Tetragonal CsFe2SiAs from first principles

The starting structure is that of CsFe2As2 (I4/mmm), with 1/2 of the As replaced by Si in one ordered arrangement.

How was it computed?
VASP relaxed the cell in PBEsol, with PBE PAW potentials (Si, Fe, As, Cs_sv), a 450 eV cutoff, Gaussian smearing of 0.1 eV. A copy was also relaxed with the machine-learned potential MACE-MPA-0.

Computing times, on virtual CPUs of a shared server
Method | k-points | One run
PBEsol (VASP) | 9×9×9 | 2 min on 2 CPUs
MACE-MPA-0 | n/a | under 1 s on 1 CPU
One run is the wall time to compute the 5-atom cell from scratch, at fixed geometry with those k-points, plus any analysis of its bands, orbitals and charges, which differs between methods.

The density of states is a broadened average over interpolated bands, and can be 20% or more from the value at the Fermi level itself. Bulk CsFe2SiAs was computed with parallel spins. At its relaxed geometry under PBEsol, the lower of two antiparallel starts ends within 15 meV per magnetic atom, so the true order is left open.

Where are the atoms?
The crystal is tetragonal, I4mm (No. 107), with a = 3.668 Å, c = 15.447 Å. Its sites are Si 2a (0, 0, 0.3386); Fe 4b (0, 1/2, 0.2516); As 2a (0, 0, 0.6579); Cs 2a (0, 0, 0.0004).

What does the calculation predict?
Property | PBEsol | MACE-MPA-0
Formation energy (eV/atom) | −0.129 | −0.101
Spin moment per atom (μB) | 0.47 | n/a
Volume per atom (Å³) | 20.79 | 22.55
Bulk modulus (GPa) | n/a | 41
Density of states at E_F (states/eV per atom) | 0.84 | n/a
Highest phonon at Γ (cm⁻¹) | n/a | 333

It has no band gap in PBEsol, and the states at the Fermi level are mainly Fe d.

What is known of its stability?
At 0 K, PBEsol in the program GPAW finds no imaginary vibration at the zone centre.